Relaxed structures from a DFT study of interstitial Si in InAs (F-43m)

They can include metastable forms and reference structures, such as a clean host or a free molecule. Learned potentials proposed many of the starting structures, and made any amorphous part.

A periodic cell (As27In27Si, charge +2), relaxed in r2SCAN+rVV10:
55
Lattice="9.1235 0 -9.1235 0 9.1235 -9.1235 9.1235 9.1235 0" pbc="T T T"
As 13.71 13.657 -16.76
As 10.662 10.638 -16.727
As 16.726 16.7 -16.728
In 9.142 6.095 -15.193
In 12.146 9.114 -15.189
As 10.647 7.595 -13.675
As 7.6 10.637 -13.669
As 13.713 10.611 -13.712
As 16.758 13.655 -13.714
As 13.65 16.671 -13.657
As 10.684 13.704 -13.645
In 6.235 6.085 -12.166
In 12.164 6.085 -12.16
In 9.135 9.119 -12.175
In 12.17 12.017 -12.166
Si 12.172 15.247 -12.154
In 9.137 3.053 -12.15
In 15.194 9.11 -12.147
As 16.725 10.638 -10.667
As 13.647 13.707 -10.693
As 10.674 16.674 -10.68
As 10.647 4.565 -10.648
As 7.63 7.634 -10.615
As 13.677 7.594 -10.648
As 10.621 10.616 -10.618
As 4.591 10.669 -10.615
As 7.575 13.654 -10.62
In 9.076 0.031 -9.081
In 6.109 3 -9.1
In 12.151 3.052 -9.134
In 9.135 6.072 -9.131
In 15.196 6.094 -9.139
In 6.095 9.138 -9.109
In 12.18 9.116 -9.132
In 9.126 12.167 -9.118
In 3.053 6.085 -8.977
As 7.6 4.58 -7.604
As 4.59 7.635 -7.571
As 10.617 7.631 -7.63
As 13.666 10.64 -7.604
As 7.605 10.656 -7.601
As 10.623 13.66 -7.577
In 12.161 6.077 -6.228
In 6.123 0.026 -6.129
In 9.099 3.004 -6.107
In 3.058 3.057 -6.07
In 6.072 6.069 -6.069
In 9.117 9.135 -6.089
In 6.084 12.167 -6.085
As 4.555 4.567 -4.553
As 7.575 7.631 -4.589
As 10.616 10.672 -4.592
In 6.073 3.052 -3.054
In 3.044 0.148 -3.043
In 8.979 6.079 -3.046

A periodic cell (As27In27Si, charge +4), relaxed in r2SCAN+rVV10:
55
Lattice="9.1235 0 -9.1235 0 9.1235 -9.1235 9.1235 9.1235 0" pbc="T T T"
Si 9.114 9.067 -18.062
In 12.13 12.144 -18.135
In 15.203 15.218 -18.146
As 10.521 10.505 -16.743
As 16.821 16.806 -16.715
As 13.648 13.706 -16.625
In 6.122 9.182 -15.155
In 9.175 6.108 -15.137
In 12.126 9.081 -15.127
In 9.081 12.107 -15.133
In 15.167 12.187 -15.132
In 12.139 15.222 -15.112
As 16.694 13.72 -13.667
As 13.694 16.747 -13.662
As 10.645 7.591 -13.59
As 7.605 10.626 -13.583
As 13.651 10.656 -13.64
As 10.633 13.66 -13.639
In 9.201 3.256 -12.124
In 6.088 6.129 -12.132
In 12.16 6.075 -12.108
In 9.12 9.103 -12.088
In 15.016 9.055 -12.073
In 3.237 9.253 -12.116
In 6.097 12.147 -12.092
In 12.116 12.131 -12.103
In 9.045 15.026 -12.067
As 13.684 13.681 -10.674
As 7.602 7.589 -10.597
As 10.626 10.623 -10.59
As 10.694 4.594 -10.514
As 13.628 7.541 -10.522
As 4.604 10.7 -10.491
As 7.544 13.638 -10.507
As 16.859 10.457 -10.442
As 10.517 16.812 -10.414
In 9.125 6.123 -9.079
In 6.124 9.096 -9.085
In 12.123 9.124 -9.08
In 9.135 12.128 -9.082
In 6.045 3.134 -9.045
In 3.154 6.009 -9.003
As 7.663 4.543 -7.571
As 10.658 7.585 -7.551
As 13.725 10.61 -7.621
As 7.527 10.708 -7.579
As 10.615 13.688 -7.581
As 4.573 7.645 -7.545
In 3.204 3.163 -6.191
In 9.095 9.164 -6.25
In 6.018 5.978 -6.139
As 10.684 10.734 -4.595
As 4.586 4.556 -4.468
As 7.558 7.579 -4.518
In 9.192 9.147 -3.114

A periodic cell (As27In27Si), relaxed in r2SCAN+rVV10:
55
Lattice="9.1235 0 -9.1235 0 9.1235 -9.1235 9.1235 9.1235 0" pbc="T T T"
In 9.16 9.062 -17.98
As 16.5 16.518 -16.908
As 13.553 13.555 -16.807
As 11.301 11.3 -16.035
Si 9.636 9.617 -15.485
In 15.172 12.186 -15.25
As 10.536 7.7 -13.926
As 7.667 10.594 -13.92
As 16.707 13.659 -13.709
As 13.673 16.693 -13.722
As 13.861 10.663 -13.525
As 10.69 13.869 -13.497
In 9.125 9.173 -12.201
In 12.183 12.163 -12.16
In 15.208 15.2 -12.198
In 9.112 15.346 -12.005
As 10.658 4.644 -10.759
As 4.583 10.654 -10.768
As 7.547 13.64 -10.751
As 7.604 7.63 -10.716
As 13.663 7.586 -10.74
As 10.642 10.651 -10.664
As 13.726 13.679 -10.639
As 16.916 10.643 -10.513
As 10.69 16.85 -10.544
In 9.156 6.144 -9.2
In 12.183 9.102 -9.182
In 6.114 9.186 -9.21
In 9.087 12.191 -9.186
In 15.248 12.131 -9.137
In 12.17 15.196 -9.148
As 7.61 4.64 -7.686
As 4.655 7.592 -7.705
As 13.68 10.634 -7.653
As 10.624 13.684 -7.66
As 10.659 7.613 -7.629
As 7.6 10.664 -7.634
In 15.159 9.002 -6.21
In 12.164 12.177 -6.15
In 8.985 15.165 -6.215
In 6.139 6.135 -6.1
In 12.173 6.051 -6.134
In 9.136 9.15 -6.119
In 3.409 9.081 -5.999
In 9.099 3.422 -5.943
As 4.562 4.597 -4.665
As 7.649 7.637 -4.553
As 10.656 10.663 -4.605
In 6.072 3.004 -3.228
In 3.006 6.154 -3.229
In 0.015 3.056 -3.067
In 12.169 9.116 -3.104
In 6.25 9.132 -2.896
In 2.915 2.93 -0.205
In 5.884 5.882 -0.123

A periodic cell (As27In27Si, atomic moments summing to 0.9 μB), relaxed in r2SCAN+rVV10:
55
Lattice="9.1235 0 -9.1235 0 9.1235 -9.1235 9.1235 9.1235 0" pbc="T T T"
As 10.638 10.633 -16.706
As 13.684 13.616 -16.749
As 16.724 16.625 -16.716
In 12.166 9.119 -15.191
In 9.143 12.169 -15.178
As 13.841 16.71 -13.854
As 10.654 7.579 -13.681
As 7.618 10.63 -13.69
As 13.676 10.643 -13.674
As 16.757 13.613 -13.685
As 10.627 13.728 -13.687
In 6.168 6.089 -12.208
In 9.144 9.117 -12.171
In 15.205 9.134 -12.152
In 6.077 12.135 -12.181
In 12.158 12.178 -12.168
Si 12.167 15.748 -12.158
As 10.653 10.642 -10.652
As 13.666 13.752 -10.659
As 10.655 4.552 -10.64
As 7.63 7.598 -10.645
As 13.694 7.593 -10.64
As 4.58 10.637 -10.633
As 16.715 10.646 -10.629
As 7.575 13.62 -10.634
As 10.473 16.725 -10.485
In 15.166 12.187 -9.168
In 9.121 6.056 -9.117
In 6.085 9.09 -9.13
In 12.177 9.127 -9.131
In 3.025 12.126 -9.133
In 9.119 12.131 -9.116
In 6.056 15.155 -9.139
In 8.992 0.049 -8.991
In 2.992 6.092 -9.039
As 7.603 4.528 -7.612
As 4.565 7.601 -7.585
As 10.642 7.605 -7.629
As 7.599 10.605 -7.605
As 13.696 10.646 -7.621
As 10.641 13.616 -7.574
In 6.199 0.052 -6.207
In 12.184 6.077 -6.162
In 3.072 3.021 -6.064
In 0.029 6.026 -6.05
In 6.103 6.066 -6.099
In 9.129 9.1 -6.084
In 6.089 12.134 -6.085
As 4.579 4.557 -4.563
As 7.581 7.611 -4.567
As 10.629 10.648 -4.584
In 3.04 0.093 -3.048
In 0.024 3.014 -3.016
In 3.058 6.073 -3.035
In 9.033 6.088 -3.007

A periodic cell (As27In27Si, charge -2), relaxed in r2SCAN+rVV10:
55
Lattice="9.1235 0 -9.1235 0 9.1235 -9.1235 9.1235 9.1235 0" pbc="T T T"
In 15.359 15.385 -18.155
Si 11.195 10.386 -16.932
As 16.863 16.911 -16.657
As 13.825 13.89 -16.623
As 9.939 10.392 -14.961
As 13.841 10.497 -13.868
As 10.822 7.577 -13.696
As 16.788 13.738 -13.695
As 10.635 13.929 -13.725
As 13.774 16.847 -13.639
As 7.412 10.829 -13.398
In 11.581 11.565 -13.049
In 9.096 9.082 -12.265
In 15.08 15.07 -12.154
In 9.145 3.074 -12.139
In 3.044 9.137 -12.105
In 5.816 12.086 -11.856
As 13.412 13.37 -11.056
As 7.54 7.562 -10.768
As 10.609 10.624 -10.752
As 10.638 16.688 -10.653
As 10.676 4.618 -10.621
As 13.745 7.617 -10.636
As 16.775 10.642 -10.629
As 7.537 13.725 -10.616
As 4.325 10.634 -10.336
In 12.205 14.999 -9.372
In 15.054 12.214 -9.348
In 9.114 6.18 -9.187
In 6.082 9.055 -9.162
In 12.192 9.198 -9.203
In 9.131 12.175 -9.204
In 0.204 9.255 -9.101
In 12.108 3.337 -8.839
As 7.535 4.564 -7.825
As 4.745 7.221 -7.814
As 10.658 7.682 -7.663
As 7.616 10.633 -7.676
As 10.655 13.682 -7.665
As 13.712 10.687 -7.639
In 3.415 8.823 -6.322
In 3.053 3.074 -6.106
In 6.171 5.955 -6.077
In 0.101 6.147 -6.081
In 12.223 6.297 -6.055
In 9.139 9.167 -6.095
In 6.177 12.193 -6.105
In 6.178 0.181 -6.014
In 8.787 3.469 -5.902
As 7.611 7.594 -4.604
As 4.611 4.505 -4.525
As 10.669 10.667 -4.547
In 3.112 6.055 -3.044
In 9.083 6.122 -2.998
In 6.14 9.137 -3.036

A periodic cell (As27In27Si, charge -1, atomic moments summing to 0.5 μB), relaxed in r2SCAN+rVV10:
55
Lattice="9.1235 0 -9.1235 0 9.1235 -9.1235 9.1235 9.1235 0" pbc="T T T"
In 9.244 9.223 -18.205
In 15.318 15.332 -18.189
In 12.227 12.315 -18.077
Si 10.898 10.556 -16.812
As 13.812 13.821 -16.658
As 16.822 16.841 -16.676
In 9.206 6.151 -15.184
In 6.168 9.247 -15.163
As 9.966 10.287 -14.66
As 13.813 10.523 -13.849
As 10.761 7.625 -13.669
As 16.798 13.716 -13.683
As 10.678 13.924 -13.722
As 13.759 16.837 -13.651
As 7.552 10.751 -13.53
In 11.683 11.665 -12.808
In 15.064 15.052 -12.197
In 9.16 3.058 -12.14
In 9.013 8.99 -12.089
As 13.4 13.387 -11.013
As 7.471 7.47 -10.676
As 10.562 10.579 -10.672
As 16.767 10.622 -10.661
As 10.659 16.757 -10.651
As 10.707 4.566 -10.617
As 13.734 7.615 -10.64
As 7.602 13.754 -10.633
As 4.48 10.701 -10.524
In 15.049 12.147 -9.351
In 12.167 15.032 -9.351
In 9.14 6.111 -9.179
In 6.078 9.111 -9.164
In 12.181 9.156 -9.167
In 9.127 12.193 -9.159
As 7.475 4.574 -7.831
As 4.67 7.338 -7.825
As 10.648 7.633 -7.653
As 7.617 10.639 -7.661
As 13.701 10.657 -7.627
As 10.651 13.702 -7.637
In 3.321 8.934 -6.324
In 9.057 3.494 -6.158
In 3.055 3.066 -6.118
In 6.131 6.036 -6.108
In 12.26 6.262 -6.09
In 9.146 9.157 -6.111
In 6.182 12.192 -6.091
As 4.585 4.561 -4.573
As 7.613 7.607 -4.621
As 10.663 10.669 -4.577
In 6.124 9.125 -3.056
In 3.054 0.051 -3.017
In 3.091 6.072 -3.03
In 9.116 6.175 -3.017
In 5.974 3.082 -2.902

A periodic cell (As27In27Si, charge +1, atomic moments summing to 0.5 μB), relaxed in r2SCAN+rVV10:
55
Lattice="9.1235 0 -9.1235 0 9.1235 -9.1235 9.1235 9.1235 0" pbc="T T T"
As 13.706 13.655 -16.764
As 10.639 10.633 -16.732
As 16.725 16.694 -16.73
In 9.142 6.094 -15.19
In 12.148 9.121 -15.207
In 9.146 12.153 -15.176
In 15.203 12.167 -15.207
As 10.648 7.603 -13.677
As 7.594 10.631 -13.686
As 13.715 10.603 -13.715
As 16.755 13.657 -13.707
As 13.655 16.693 -13.667
As 10.717 13.74 -13.62
In 6.214 6.096 -12.166
In 12.162 6.089 -12.158
In 9.121 9.123 -12.174
In 12.172 12.027 -12.164
In 9.136 3.046 -12.147
Si 12.184 15.287 -12.146
As 16.729 10.636 -10.654
As 13.632 13.732 -10.699
As 10.671 16.695 -10.674
As 10.645 4.566 -10.643
As 7.63 7.622 -10.613
As 13.68 7.604 -10.65
As 10.619 10.608 -10.618
As 4.59 10.663 -10.615
As 7.574 13.657 -10.627
In 9.073 0.015 -9.088
In 12.145 3.037 -9.129
In 9.114 6.057 -9.113
In 15.193 6.09 -9.142
In 6.096 9.131 -9.109
In 12.174 9.119 -9.123
In 15.198 12.134 -9.131
In 9.127 12.167 -9.128
In 3.048 6.099 -8.993
As 7.601 4.535 -7.6
As 4.595 7.624 -7.571
As 10.61 7.622 -7.633
As 13.675 10.635 -7.599
As 7.607 10.661 -7.602
As 10.626 13.66 -7.578
In 12.164 6.085 -6.217
In 6.122 0.014 -6.132
In 3.06 3.049 -6.071
In 6.086 6.051 -6.085
In 9.113 9.128 -6.092
As 4.555 4.566 -4.552
As 7.574 7.618 -4.597
As 10.617 10.664 -4.591
In 6.078 3.041 -3.057
In 3.048 0.134 -3.04
In 8.997 6.087 -3.045
In 6.086 9.115 -3.032

A periodic cell (As27In27Si, charge +3, atomic moments summing to 0.6 μB), relaxed in r2SCAN+rVV10:
55
Lattice="9.1235 0 -9.1235 0 9.1235 -9.1235 9.1235 9.1235 0" pbc="T T T"
In 12.14 12.146 -18.161
In 15.211 15.223 -18.166
Si 9.118 9.101 -18.101
As 10.52 10.524 -16.755
As 16.826 16.829 -16.742
As 13.664 13.699 -16.641
In 9.165 6.113 -15.153
In 6.117 9.18 -15.161
In 12.13 9.088 -15.144
In 9.076 12.126 -15.147
In 15.183 12.183 -15.137
In 12.154 15.217 -15.119
As 16.708 13.715 -13.66
As 13.711 16.734 -13.657
As 10.644 7.596 -13.601
As 7.608 10.633 -13.593
As 13.648 10.664 -13.645
As 10.644 13.655 -13.643
In 9.191 3.199 -12.115
In 6.091 6.106 -12.115
In 12.166 6.083 -12.109
In 9.124 9.111 -12.091
In 15.056 9.081 -12.091
In 3.205 9.206 -12.099
In 6.094 12.161 -12.105
In 12.135 12.15 -12.091
In 9.07 15.056 -12.08
As 7.605 7.593 -10.593
As 10.633 10.63 -10.588
As 13.686 13.684 -10.629
As 10.685 4.592 -10.535
As 13.647 7.565 -10.541
As 4.606 10.688 -10.519
As 7.563 13.646 -10.527
As 16.82 10.54 -10.423
As 10.561 16.8 -10.408
In 9.118 6.105 -9.075
In 6.118 9.104 -9.077
In 12.136 9.128 -9.076
In 9.135 12.136 -9.075
In 6.031 3.099 -9.004
In 3.115 6.018 -8.996
As 7.633 4.559 -7.558
As 10.667 7.574 -7.564
As 13.689 10.622 -7.579
As 7.552 10.69 -7.57
As 10.619 13.681 -7.566
As 4.57 7.636 -7.547
In 9.102 9.129 -6.219
In 3.152 3.13 -6.143
In 6.007 5.987 -6.107
As 7.545 7.548 -4.555
As 10.698 10.697 -4.597
As 4.566 4.552 -4.476
In 9.152 9.144 -3.087

A periodic cell (As64In64Si, charge +2), relaxed in r2SCAN+rVV10:
129
Lattice="-12.1647 0 12.1647 0 12.1647 12.1647 -12.1647 12.1647 0" pbc="T T T"
In -0.042 0.042 0.043
In -3.041 3.041 0.01
In -6.04 6.042 0.042
In -9.119 9.118 0.166
In -3.041 0.011 3.041
In -6.072 3.04 3.042
In -0.011 3.041 3.041
In -3.041 6.074 3.042
In -9.115 6.072 3.07
In -12.173 9.131 3.07
In -6.072 9.116 3.07
In -9.131 12.174 3.07
As -4.564 4.565 4.564
As -7.604 7.604 4.571
As -10.641 10.642 4.572
As -13.682 13.682 4.566
In -6.039 0.042 6.041
In -0.041 6.041 6.043
In -3.042 3.04 6.073
In -9.116 3.068 6.074
In -12.158 6.088 6.09
In -6.083 6.083 6.085
In -15.177 9.13 6.074
In -9.123 9.123 6.092
In -3.068 9.116 6.073
In -12.163 12.162 6.085
In -6.088 12.158 6.089
In -9.131 15.177 6.073
As -7.604 4.571 7.605
As -10.643 7.604 7.605
As -4.57 7.604 7.605
As -13.676 10.642 7.606
As -7.604 10.643 7.605
As -16.722 13.689 7.619
As -10.642 13.676 7.605
As -13.69 16.72 7.617
In -9.124 0.169 9.123
In -12.174 3.068 9.132
In -6.074 3.068 9.117
In -15.177 6.072 9.132
In -9.123 6.091 9.124
In -3.069 6.072 9.117
In -18.081 9.118 9.126
In -12.156 9.123 9.125
In -6.091 9.123 9.123
In -0.163 9.115 9.12
In -15.178 12.174 9.118
In -9.123 12.156 9.124
In -3.068 12.173 9.132
In -12.174 15.178 9.117
In -6.073 15.177 9.132
In -9.124 18.087 9.123
As -10.642 4.571 10.642
As -13.677 7.604 10.643
As -7.605 7.604 10.643
As -10.643 10.643 10.643
As -4.571 10.642 10.642
As -7.604 13.675 10.643
As -16.685 10.672 10.674
As -19.737 13.726 10.676
As -13.685 13.684 10.656
As -16.727 16.725 10.655
As -10.671 16.683 10.673
As -13.727 19.736 10.675
In -9.132 3.069 12.174
In -12.164 6.084 12.164
In -6.089 6.088 12.159
In -15.178 9.116 12.176
In -9.125 9.123 12.156
In -3.07 9.13 12.173
In -18.238 12.171 12.175
In -12.158 12.158 12.16
In -6.084 12.162 12.163
In -15.206 15.205 12.167
In -9.116 15.177 12.175
In -12.171 18.237 12.172
As -13.683 4.565 13.683
As -16.722 7.616 13.69
As -10.643 7.604 13.677
As -7.605 10.642 13.676
As -19.738 10.673 13.728
As -13.684 10.654 13.686
As -22.793 13.689 13.69
As -16.722 13.688 13.689
As -10.654 13.683 13.686
As -4.565 13.682 13.682
As -19.758 16.725 13.685
As -13.688 16.722 13.688
As -7.616 16.721 13.69
As -10.674 19.736 13.728
As -16.727 19.756 13.685
As -13.69 22.793 13.69
In -9.132 6.072 15.178
In -12.175 9.115 15.18
In -6.075 9.13 15.178
In -15.206 12.166 15.206
In -9.116 12.172 15.18
In -18.245 15.205 15.206
In -12.166 15.205 15.206
In -15.206 18.244 15.206
As -13.689 7.616 16.723
As -16.726 10.655 16.728
As -10.673 10.671 16.686
As -19.756 13.684 16.727
As -13.689 13.688 16.722
As -7.618 13.688 16.723
As -22.796 16.72 16.722
As -16.723 16.722 16.723
As -10.654 16.726 16.727
As -19.737 19.735 16.684
As -13.684 19.756 16.726
As -16.722 22.792 16.722
In -9.128 9.115 18.084
In -12.175 12.17 18.238
In -15.206 15.205 18.245
In -18.241 18.236 18.24
As -13.726 10.672 19.74
As -10.676 13.726 19.737
As -19.739 16.683 19.739
As -16.683 19.735 19.736
As -16.725 13.684 19.758
As -13.684 16.725 19.758
As -22.782 19.79 19.795
As -19.798 22.775 19.797
Si -21.285 21.309 21.293
As -13.689 13.689 22.794
As -16.721 16.721 22.795
As -19.794 19.793 22.781
As -22.778 22.775 22.778

A periodic cell (As27In27Si, charge +4), relaxed in HSE06:
55
Lattice="9.1235 0 -9.1235 0 9.1235 -9.1235 9.1235 9.1235 0" pbc="T T T"
Si 9.114 9.067 -18.062
In 12.13 12.144 -18.135
In 15.203 15.218 -18.146
As 10.521 10.505 -16.743
As 16.821 16.806 -16.715
As 13.648 13.706 -16.625
In 6.122 9.182 -15.155
In 9.175 6.108 -15.137
In 12.126 9.081 -15.127
In 9.081 12.107 -15.133
In 15.167 12.187 -15.132
In 12.139 15.222 -15.112
As 16.694 13.72 -13.667
As 13.694 16.747 -13.662
As 10.645 7.591 -13.59
As 7.605 10.626 -13.583
As 13.651 10.656 -13.64
As 10.633 13.66 -13.639
In 9.201 3.256 -12.124
In 6.088 6.129 -12.132
In 12.16 6.075 -12.108
In 9.12 9.103 -12.088
In 15.016 9.055 -12.073
In 3.237 9.253 -12.116
In 6.097 12.147 -12.092
In 12.116 12.131 -12.103
In 9.045 15.026 -12.067
As 13.684 13.681 -10.674
As 7.602 7.589 -10.597
As 10.626 10.623 -10.59
As 10.694 4.594 -10.514
As 13.628 7.541 -10.522
As 4.604 10.7 -10.491
As 7.544 13.638 -10.507
As 16.859 10.457 -10.442
As 10.517 16.812 -10.414
In 9.125 6.123 -9.079
In 6.124 9.096 -9.085
In 12.123 9.124 -9.08
In 9.135 12.128 -9.082
In 6.045 3.134 -9.045
In 3.154 6.009 -9.003
As 7.663 4.543 -7.571
As 10.658 7.585 -7.551
As 13.725 10.61 -7.621
As 7.527 10.708 -7.579
As 10.615 13.688 -7.581
As 4.573 7.645 -7.545
In 3.204 3.163 -6.191
In 9.095 9.164 -6.25
In 6.018 5.978 -6.139
As 10.684 10.734 -4.595
As 4.586 4.556 -4.468
As 7.558 7.579 -4.518
In 9.192 9.147 -3.114

A periodic cell (As27In27Si, charge +2), relaxed in HSE06:
55
Lattice="9.1235 0 -9.1235 0 9.1235 -9.1235 9.1235 9.1235 0" pbc="T T T"
As 13.708 13.66 -16.752
As 10.665 10.64 -16.726
As 16.726 16.699 -16.728
In 9.139 6.091 -15.193
In 12.152 9.114 -15.191
As 10.648 7.597 -13.678
As 7.602 10.64 -13.664
As 13.709 10.619 -13.71
As 16.754 13.66 -13.711
As 13.654 16.675 -13.658
As 10.68 13.704 -13.648
In 9.135 3.054 -12.156
In 6.236 6.082 -12.164
In 12.164 6.082 -12.162
In 9.136 9.117 -12.173
In 15.193 9.112 -12.153
In 12.166 12.017 -12.165
Si 12.173 15.245 -12.155
As 16.725 10.64 -10.668
As 13.649 13.706 -10.688
As 10.673 16.675 -10.68
As 10.647 4.563 -10.647
As 7.628 7.631 -10.617
As 13.68 7.596 -10.649
As 10.622 10.62 -10.62
As 4.589 10.668 -10.617
As 7.578 13.659 -10.621
In 9.069 0.036 -9.075
In 6.117 2.994 -9.091
In 12.155 3.052 -9.133
In 9.135 6.074 -9.133
In 15.194 6.089 -9.136
In 6.093 9.136 -9.112
In 12.177 9.114 -9.134
In 9.125 12.167 -9.12
In 3.049 6.082 -8.976
As 7.602 4.585 -7.603
As 4.588 7.631 -7.576
As 10.62 7.629 -7.627
As 13.664 10.642 -7.604
As 7.607 10.653 -7.602
As 10.624 13.662 -7.577
In 12.16 6.077 -6.228
In 6.132 0.035 -6.136
In 9.091 2.999 -6.113
In 3.053 3.055 -6.07
In 6.072 6.073 -6.068
In 9.117 9.133 -6.088
In 6.086 12.165 -6.085
As 4.558 4.565 -4.555
As 7.579 7.629 -4.585
As 10.618 10.669 -4.589
In 3.043 0.149 -3.043
In 6.073 3.052 -3.05
In 8.977 6.077 -3.046

A periodic cell (As27In27Si, charge +1, net moment 1 μB), relaxed in HSE06:
55
Lattice="9.1235 0 -9.1235 0 9.1235 -9.1235 9.1235 9.1235 0" pbc="T T T"
As 13.696 13.658 -16.756
As 10.641 10.629 -16.731
As 16.723 16.692 -16.731
In 9.138 6.085 -15.192
In 12.151 9.12 -15.209
In 9.146 12.15 -15.178
In 15.203 12.167 -15.207
As 10.647 7.602 -13.681
As 7.595 10.63 -13.685
As 13.705 10.613 -13.708
As 16.748 13.663 -13.701
As 13.661 16.704 -13.666
As 10.714 13.744 -13.622
In 6.211 6.098 -12.163
In 12.164 6.086 -12.161
In 9.119 9.12 -12.175
In 12.172 12.04 -12.162
In 9.13 3.045 -12.149
Si 12.192 15.307 -12.14
As 16.728 10.631 -10.657
As 13.639 13.732 -10.691
As 10.67 16.706 -10.669
As 10.645 4.564 -10.645
As 7.631 7.62 -10.612
As 13.682 7.603 -10.647
As 10.623 10.614 -10.627
As 4.588 10.666 -10.616
As 7.579 13.66 -10.634
In 9.066 0.019 -9.082
In 12.143 3.034 -9.127
In 9.11 6.048 -9.112
In 6.093 9.128 -9.112
In 12.17 9.116 -9.123
In 15.203 12.127 -9.131
In 9.127 12.168 -9.127
In 3.047 6.099 -8.997
As 7.601 4.529 -7.601
As 4.593 7.621 -7.572
As 10.611 7.615 -7.633
As 13.675 10.632 -7.602
As 7.607 10.655 -7.603
As 10.632 13.664 -7.58
In 12.165 6.091 -6.209
In 6.129 0.02 -6.138
In 3.057 3.044 -6.074
In 6.091 6.048 -6.09
In 9.117 9.125 -6.09
As 4.558 4.563 -4.557
As 7.576 7.616 -4.595
As 10.618 10.666 -4.586
In 6.078 3.036 -3.058
In 3.047 0.138 -3.04
In 9.003 6.092 -3.043
In 6.083 9.114 -3.037
In 6.068 6.08 -0.016

A periodic cell (As27In27Si), relaxed in HSE06:
55
Lattice="9.1235 0 -9.1235 0 9.1235 -9.1235 9.1235 9.1235 0" pbc="T T T"
In 9.135 9.034 -18.043
As 16.51 16.529 -16.879
As 13.577 13.581 -16.79
As 11.252 11.266 -16.096
Si 9.623 9.591 -15.563
As 10.563 7.685 -13.914
As 7.652 10.616 -13.898
As 16.714 13.665 -13.703
As 13.671 16.712 -13.712
As 13.854 10.677 -13.533
As 10.696 13.848 -13.524
In 9.129 9.169 -12.236
In 12.186 12.171 -12.15
In 15.207 15.208 -12.197
In 9.12 15.318 -12.036
As 10.648 4.631 -10.753
As 7.615 7.636 -10.722
As 13.654 7.582 -10.732
As 10.636 10.646 -10.679
As 4.586 10.65 -10.746
As 7.552 13.648 -10.739
As 13.725 13.692 -10.631
As 10.683 16.824 -10.569
As 16.882 10.64 -10.53
In 9.156 6.144 -9.196
In 12.175 9.11 -9.183
In 6.119 9.173 -9.198
In 9.091 12.184 -9.19
In 6.124 3.02 -9.13
In 12.169 15.209 -9.137
As 7.62 4.638 -7.672
As 4.648 7.602 -7.682
As 13.679 10.638 -7.653
As 10.626 13.678 -7.66
As 10.66 7.616 -7.627
As 7.605 10.663 -7.631
In 15.163 9.023 -6.197
In 9.006 15.164 -6.208
In 6.136 6.128 -6.095
In 12.176 6.062 -6.127
In 9.134 9.144 -6.113
In 6.059 12.184 -6.125
In 12.165 12.176 -6.145
In 3.387 9.11 -5.99
In 9.112 3.387 -5.945
As 4.566 4.586 -4.653
As 7.645 7.634 -4.55
As 10.653 10.664 -4.602
In 6.073 3.001 -3.202
In 3.007 6.133 -3.217
In 12.162 9.13 -3.088
In 9.132 12.166 -3.062
In 6.223 9.126 -2.911
In 2.972 2.986 -0.194
In 5.908 5.91 -0.112

A periodic cell (As27In27Si, charge -2), relaxed in HSE06:
55
Lattice="9.1235 0 -9.1235 0 9.1235 -9.1235 9.1235 9.1235 0" pbc="T T T"
In 15.324 15.364 -18.156
Si 11.17 10.37 -16.905
As 16.845 16.881 -16.657
As 13.795 13.854 -16.64
As 9.949 10.412 -14.937
As 13.829 10.504 -13.859
As 10.8 7.594 -13.703
As 16.787 13.725 -13.691
As 10.611 13.93 -13.715
As 13.758 16.82 -13.652
As 7.4 10.811 -13.424
In 11.579 11.585 -13.034
In 9.098 9.1 -12.275
In 9.145 3.062 -12.142
In 3.052 9.138 -12.122
In 15.098 15.08 -12.147
In 5.845 12.146 -11.898
As 13.421 13.38 -11.045
As 7.559 7.565 -10.761
As 10.607 10.631 -10.747
As 10.678 4.593 -10.617
As 13.735 7.615 -10.644
As 16.784 10.637 -10.615
As 7.55 13.739 -10.612
As 10.666 16.704 -10.638
As 4.383 10.64 -10.407
In 12.231 15.009 -9.352
In 15.067 12.215 -9.337
In 9.129 6.165 -9.183
In 6.098 9.07 -9.168
In 12.189 9.197 -9.206
In 9.135 12.181 -9.195
In 0.189 9.224 -9.081
In 12.148 3.256 -8.899
As 7.527 4.583 -7.814
As 4.763 7.253 -7.808
As 10.659 7.682 -7.665
As 7.622 10.642 -7.671
As 10.664 13.688 -7.661
As 13.711 10.682 -7.642
In 3.403 8.82 -6.301
In 3.054 3.063 -6.109
In 6.178 5.982 -6.071
In 0.094 6.134 -6.079
In 12.205 6.267 -6.069
In 9.139 9.164 -6.099
In 6.169 12.192 -6.105
In 6.16 0.153 -6.023
In 8.753 3.47 -5.881
As 7.618 7.613 -4.59
As 10.669 10.663 -4.555
As 4.593 4.531 -4.541
In 3.084 6.061 -3.041
In 9.099 6.153 -2.98
In 6.138 9.148 -3.027

A periodic cell (As27In27Si, charge -1, net moment 1 μB), relaxed in HSE06:
55
Lattice="9.1235 0 -9.1235 0 9.1235 -9.1235 9.1235 9.1235 0" pbc="T T T"
In 15.297 15.312 -18.204
In 12.212 12.283 -18.103
Si 10.903 10.506 -16.843
As 13.784 13.802 -16.678
As 16.803 16.814 -16.684
In 6.153 9.218 -15.171
As 9.967 10.339 -14.691
As 13.8 10.545 -13.834
As 10.752 7.596 -13.67
As 16.781 13.716 -13.689
As 10.669 13.948 -13.717
As 13.756 16.812 -13.653
As 7.534 10.714 -13.533
In 11.699 11.719 -12.792
In 9.147 3.057 -12.153
In 15.088 15.069 -12.174
In 9.048 9.003 -12.119
In 5.99 12.192 -12.039
As 13.435 13.415 -10.98
As 7.502 7.498 -10.676
As 13.728 7.61 -10.656
As 10.58 10.593 -10.691
As 16.764 10.629 -10.652
As 10.69 4.559 -10.622
As 7.606 13.741 -10.635
As 10.672 16.743 -10.645
As 4.491 10.686 -10.545
In 15.069 12.16 -9.331
In 12.196 15.043 -9.327
In 9.15 6.122 -9.179
In 6.087 9.112 -9.16
In 12.196 9.165 -9.18
In 9.14 12.188 -9.162
In 0.1 9.183 -9.092
As 7.479 4.605 -7.815
As 4.668 7.373 -7.793
As 10.661 7.652 -7.658
As 7.623 10.647 -7.655
As 13.711 10.659 -7.63
As 10.662 13.701 -7.641
In 3.298 8.94 -6.273
In 9.022 3.513 -6.116
In 6.118 6.047 -6.09
In 0.074 6.133 -6.069
In 12.255 6.255 -6.099
In 9.147 9.155 -6.11
In 6.166 12.196 -6.101
In 12.18 12.183 -6.117
As 4.584 4.551 -4.569
As 7.612 7.618 -4.608
As 10.664 10.666 -4.575
In 6.12 9.137 -3.053
In 3.055 0.036 -3.024
In 3.077 6.057 -3.035
In 9.114 6.179 -3.007
